Relaxed structures: W2CrSe4Te2

Hydrostatic pressure was applied to W2CrSe4Te2. The atoms and the lattice relaxed at each pressure.

W2CrSe4Te2 (P3m1), at 2 GPa, relaxed in r2SCAN+rVV10 (VASP):
{"group": "P3m1", "cell": {"a": 3.327, "c": 20.149}, "sites": [["Cr", "1a", 0, 0, 0.0001], ["Se", "1a", 0, 0, 0.5895], ["Se", "1a", 0, 0, 0.7538], ["Se", "1b", "1/3", "2/3", 0.2736], ["Se", "1b", "1/3", "2/3", 0.4379], ["Te", "1b", "1/3", "2/3", 0.0859], ["Te", "1b", "1/3", "2/3", 0.9143], ["W", "1a", 0, 0, 0.3557], ["W", "1b", "1/3", "2/3", 0.6716]]}

W2CrSe4Te2 (P3m1), at 2 GPa, relaxed in rev-vdW-DF2 (VASP):
{"group": "P3m1", "cell": {"a": 3.323, "c": 20.052}, "sites": [["Cr", "1a", 0, 0, 0.9996], ["Se", "1a", 0, 0, 0.5883], ["Se", "1a", 0, 0, 0.7554], ["Se", "1b", "1/3", "2/3", 0.2724], ["Se", "1b", "1/3", "2/3", 0.4394], ["Te", "1b", "1/3", "2/3", 0.0867], ["Te", "1b", "1/3", "2/3", 0.9126], ["W", "1a", 0, 0, 0.3559], ["W", "1b", "1/3", "2/3", 0.6718]]}

W2CrSe4Te2 (P3m1), at 4 GPa, relaxed in r2SCAN+rVV10 (VASP):
{"group": "P3m1", "cell": {"a": 3.305, "c": 19.779}, "sites": [["Cr", "1a", 0, 0, 0.0002], ["Se", "1a", 0, 0, 0.5878], ["Se", "1a", 0, 0, 0.7555], ["Se", "1b", "1/3", "2/3", 0.2717], ["Se", "1b", "1/3", "2/3", 0.4393], ["Te", "1b", "1/3", "2/3", 0.0876], ["Te", "1b", "1/3", "2/3", 0.9129], ["W", "1a", 0, 0, 0.3555], ["W", "1b", "1/3", "2/3", 0.6716]]}

W2CrSe4Te2 (P3m1), at 4 GPa, relaxed in rev-vdW-DF2 (VASP):
{"group": "P3m1", "cell": {"a": 3.299, "c": 19.703}, "sites": [["Cr", "1a", 0, 0, 0.9998], ["Se", "1a", 0, 0, 0.5867], ["Se", "1a", 0, 0, 0.7572], ["Se", "1b", "1/3", "2/3", 0.2705], ["Se", "1b", "1/3", "2/3", 0.4408], ["Te", "1b", "1/3", "2/3", 0.0885], ["Te", "1b", "1/3", "2/3", 0.9112], ["W", "1a", 0, 0, 0.3556], ["W", "1b", "1/3", "2/3", 0.6719]]}

W2CrSe4Te2 (P3m1), at 6 GPa, relaxed in r2SCAN+rVV10 (VASP):
{"group": "P3m1", "cell": {"a": 3.284, "c": 19.514}, "sites": [["Cr", "1a", 0, 0, 0.0002], ["Se", "1a", 0, 0, 0.5866], ["Se", "1a", 0, 0, 0.7569], ["Se", "1b", "1/3", "2/3", 0.2703], ["Se", "1b", "1/3", "2/3", 0.4405], ["Te", "1b", "1/3", "2/3", 0.0889], ["Te", "1b", "1/3", "2/3", 0.9117], ["W", "1a", 0, 0, 0.3554], ["W", "1b", "1/3", "2/3", 0.6717]]}

W2CrSe4Te2 (P3m1), at 6 GPa, relaxed in rev-vdW-DF2 (VASP):
{"group": "P3m1", "cell": {"a": 3.278, "c": 19.45}, "sites": [["Cr", "1a", 0, 0, 0.9998], ["Se", "1a", 0, 0, 0.5855], ["Se", "1a", 0, 0, 0.7585], ["Se", "1b", "1/3", "2/3", 0.2691], ["Se", "1b", "1/3", "2/3", 0.442], ["Te", "1b", "1/3", "2/3", 0.0897], ["Te", "1b", "1/3", "2/3", 0.9101], ["W", "1a", 0, 0, 0.3555], ["W", "1b", "1/3", "2/3", 0.6719]]}

W2CrSe4Te2 (P3m1), at 8 GPa, relaxed in r2SCAN+rVV10 (VASP):
{"group": "P3m1", "cell": {"a": 3.265, "c": 19.308}, "sites": [["Cr", "1a", 0, 0, 0.0002], ["Se", "1a", 0, 0, 0.5857], ["Se", "1a", 0, 0, 0.758], ["Se", "1b", "1/3", "2/3", 0.2692], ["Se", "1b", "1/3", "2/3", 0.4415], ["Te", "1b", "1/3", "2/3", 0.0898], ["Te", "1b", "1/3", "2/3", 0.9107], ["W", "1a", 0, 0, 0.3553], ["W", "1b", "1/3", "2/3", 0.6718]]}

W2CrSe4Te2 (P3m1), at 8 GPa, relaxed in rev-vdW-DF2 (VASP):
{"group": "P3m1", "cell": {"a": 3.259, "c": 19.255}, "sites": [["Cr", "1a", 0, 0, 0.9998], ["Se", "1a", 0, 0, 0.5845], ["Se", "1a", 0, 0, 0.7596], ["Se", "1b", "1/3", "2/3", 0.2681], ["Se", "1b", "1/3", "2/3", 0.443], ["Te", "1b", "1/3", "2/3", 0.0906], ["Te", "1b", "1/3", "2/3", 0.9092], ["W", "1a", 0, 0, 0.3555], ["W", "1b", "1/3", "2/3", 0.672]]}
